Orthorhombic CoCu3Al2 from first principles

CoCu3Al2 was derived from NiCu3Al2 (Cmmm) by replacing Ni by Co.

Method
r2SCAN: meta-GGA DFT, gave the structure
PBEsol: plane-wave DFT, relaxed for itself
SevenNet-0: machine-learned potential, relaxed for itself

Computing times, on virtual CPUs of a shared AMD EPYC server
Method | k-points | One run
r2SCAN | 11×11×11 | 78 s on 1 CPU
PBEsol | 11×11×11 | 61 s on 1 CPU
r2SCAN+rVV10 | 11×11×11 | 46 s on 1 CPU
SevenNet-0 | n/a | under 1 s on 1 CPU
One run is the wall time to compute the 6-atom cell from scratch, at fixed geometry with those k-points, plus any analysis of its bands, orbitals and charges, which differs between methods.

The properties listed below are for a state with no moment on Co. The density of states is a broadened average over interpolated bands, and can be 20% or more from the value at the Fermi level itself.

Properties
Property | r2SCAN | PBEsol | SevenNet-0
Formation energy (eV/atom) | −0.152 | −0.202 | −0.204
Volume per atom (Å³) | 12.03 | 11.96 | 12.41
Bulk modulus (GPa) | n/a | 156 | 137
Density of states at E_F (states/eV per atom) | 0.59 | 0.61 | n/a
Shear modulus (GPa) | n/a | 60 | 34
Debye temperature from elasticity (K) | n/a | 428 | 325
Highest phonon at Γ (cm⁻¹) | 339 | 338 | 303

It has no band gap in r2SCAN, and the states at the Fermi level are mainly Co d and Al p.

Stability
At 0 K, r2SCAN finds no imaginary vibration at the zone centre.

Structure
The crystal is orthorhombic, Cmmm (No. 65), with a = 3.765 Å, b = 10.871 Å, c = 3.526 Å. Its sites are Al 4j (0, 0.1531, 1/2); Co 2a (0, 0, 0); Cu 2c (0, 1/2, 1/2), 4i (0, 0.3322, 0).